Relaxed structures: Ga3AlP4

One point defect at a time was put into Ga3AlP4: Al-on-Ga antisite (site 2 of 2); P-on-Ga antisite (site 2 of 2). The perfect cell has 32 atoms. Its lattice was held, and the atoms relaxed.

A neutral Al-on-Ga antisite (site 2 of 2) in Ga3AlP4 (Pmm2), 32-atom cell, relaxed in PBE (VASP):
{"group": "Fmm2", "cell": {"a": 15.574, "b": 15.578, "c": 11.003}, "sites": [["Al", "4a", 0, 0, 0.2497], ["Al", "8b", 0.25, 0.25, 0.2503], ["Al", "8d", 0.25, 0, 0.2501], ["Ga", "4a", 0, 0, 0.7499], ["Ga", "8c", 0, 0.25, 0.7499], ["Ga", "16e", 0.1249, 0.125, 0.5], ["Ga", "16e", 0.125, 0.125, 0], ["P", "8c", 0, 0.1247, 0.3746], ["P", "8c", 0, 0.125, 0.8749], ["P", "8d", 0.125, 0, 0.1255], ["P", "8d", 0.1252, 0, 0.6253], ["P", "16e", 0.1253, 0.25, 0.6253], ["P", "16e", 0.25, 0.125, 0.3744]]}

A neutral P-on-Ga antisite (site 2 of 2) in Ga3AlP4 (Pmm2), 32-atom cell, relaxed in PBE (VASP):
{"group": "Fmm2", "cell": {"a": 15.574, "b": 15.578, "c": 11.003}, "sites": [["Al", "8b", 0.25, 0.25, 0.2501], ["Al", "8d", 0.249, 0, 0.7508], ["Ga", "4a", 0, 0, 0.7503], ["Ga", "8c", 0, 0.25, 0.2494], ["Ga", "16e", 0.1252, 0.1256, 0.9996], ["Ga", "16e", 0.1256, 0.1246, 0.5007], ["P", "4a", 0, 0, 0.2486], ["P", "8c", 0, 0.1252, 0.8752], ["P", "8c", 0, 0.1257, 0.3769], ["P", "8d", 0.1249, 0, 0.626], ["P", "8d", 0.1296, 0, 0.1225], ["P", "16e", 0.1253, 0.25, 0.6254], ["P", "16e", 0.2499, 0.1252, 0.3741]]}
